Computed properties of MgPt4Zn3 (I4/mmm)

The starting structure is a calculated one from the Alexandria database (agm005918837).

VASP relaxed the cell in r2SCAN, with PBE PAW potentials (Mg, Zn, Pt), a 450 eV cutoff, Gaussian smearing of 0.1 eV. A copy was also relaxed with PBEsol (VASP), the machine-learned potential PET-OMAD-S and SOGGA (VASP).

Computing times, on virtual CPUs of a shared AMD EPYC server
Method | k-points | One run
r2SCAN (VASP) | 9×9×9 | not given
r2SCAN (GPAW) | 9×9×9 | 25 min on 8 CPUs
PBEsol (VASP) | 9×9×9 | not given
SOGGA (VASP) | 9×9×9 | not given
revTPSS (VASP) | 9×9×9 | not given
PET-OMAD-S | n/a | under 1 s on 1 CPU
One run is the wall time to compute the 8-atom cell from scratch, at fixed geometry with those k-points, plus any analysis of its bands, orbitals and charges, which differs between methods.

SOGGA is a GGA for solids, which keeps the gradient expansion to second order. The density of states is a broadened average over interpolated bands, and can be 20% or more from the value at the Fermi level itself.

Tetragonal, I4/mmm (No. 139), with a = 4.066 Å, c = 13.999 Å
Mg 2a (0, 0, 0)
Zn 2b (0, 0, 1/2), 4e (0, 0, 0.2502)
Pt 8g (0, 1/2, 0.1278)

Formation energy (eV/atom): r2SCAN gives −0.710, PBEsol gives −0.639, PET-OMAD-S gives −0.641, SOGGA gives −0.621
Volume per atom (Å³): r2SCAN gives 14.47, PBEsol gives 14.28, PET-OMAD-S gives 14.24, SOGGA gives 14.12
Bulk modulus (GPa): PBEsol gives 185, PET-OMAD-S gives 170
Density of states at E_F (states/eV per atom): r2SCAN gives 0.22, PBEsol gives 0.23, SOGGA gives 0.22
Shear modulus (GPa): PBEsol gives 73, PET-OMAD-S gives 68
Debye temperature from elasticity (K): PBEsol gives 309, PET-OMAD-S gives 297
Highest phonon at Γ (cm⁻¹): PBEsol gives 318, PET-OMAD-S gives 315

It has no band gap in r2SCAN.

At 0 K, PBEsol finds no imaginary vibration at the zone centre.